Crystal record: Ge2TiTe4 (C2/m)

Ge2TiTe4 was built from Ge2SnTe4 (C2/m) by replacing Sn by Ti.

The geometry is from r2SCAN (VASP, 500 eV cutoff) under symmetry constraints. Single-point runs followed with the hybrid HSE06 (VASP). Values from PBEsol (VASP) and GAM (VASP) follow a separate relaxation.

Computing times, on virtual CPUs of a shared AMD EPYC server
Method | k-points | One run
r2SCAN (VASP) | 10×6×10 | not given
r2SCAN (GPAW) | 10×6×10 | 16 min on 8 CPUs
PBEsol (VASP) | 10×6×10 | not given
GAM (VASP) | 10×6×10 | not given
MS2 (VASP) | 10×6×10 | not given
HSE06 (VASP) | 8×6×8 | not given
PBEsol+DMFT (w2dynamics) | 8×6×8 | not given
One run is the wall time to compute the 7-atom cell from scratch, at fixed geometry with those k-points, plus any analysis of its bands, orbitals and charges, which differs between methods. HSE06 (VASP) takes its exact exchange from every second k-point along each axis. DMFT's k-points and times are for primitive cells, which can have fewer atoms, and one run covers its bands and all the iterations of its loop.

HSE06 tends to make a metal's bands too wide and its moments too large, so a GGA is often nearer to measurement. GAM is a nonseparable gradient functional of the Minnesota family, made for molecules, including those with transition metals. The density of states is a broadened average over interpolated bands, and can be 20% or more from the value at the Fermi level itself. A review of the runs doubts the density of states from GAM (VASP), r2SCAN (VASP), MS2 (VASP) and HSE06 (VASP), as the average over energy may be far from the value at the Fermi level itself, and can even change the other way.

data_Ge2TiTe4
_symmetry_space_group_name_H-M 'C2/m'
_symmetry_Int_Tables_number 12
_cell_length_a 15.368
_cell_length_b 4.012
_cell_length_c 7.329
_cell_angle_alpha 90
_cell_angle_beta 117.27
_cell_angle_gamma 90
loop_
_atom_site_label
_atom_site_fract_x
_atom_site_fract_y
_atom_site_fract_z
Ge1 0.2654 0 0.301
Ti1 0 0 0
Te1 0.1166 0 0.4357
Te2 0.3849 0 0.0421

Formation energy (eV/atom): r2SCAN gives −0.277, PBEsol gives −0.259, GAM gives −0.038
Volume per atom (Å³): r2SCAN gives 28.69, PBEsol gives 26.78, GAM gives 32.44
Density of states at E_F (states/eV per atom): r2SCAN gives 0.26, HSE06 gives 0.06, PBEsol gives 0.38, GAM gives 0.37

It has no band gap in r2SCAN, and the states at the Fermi level are mainly Ti d. It has none in HSE06 either. The machine-learned potential SevenNet-l3i5 has no result, as it relaxes the crystal to another structure. Dynamical mean-field theory (PBEsol+DMFT in w2dynamics; U = 3.7 eV and J = 0.57 eV on Ti d; a static U of 2 eV on Te p) describes the paramagnet at 600 K. Such results depend on U and J, and some true Mott insulators stay metals. The paramagnet is a Fermi liquid. It has a mass enhancement of 1.2 and no large unscreened d moment.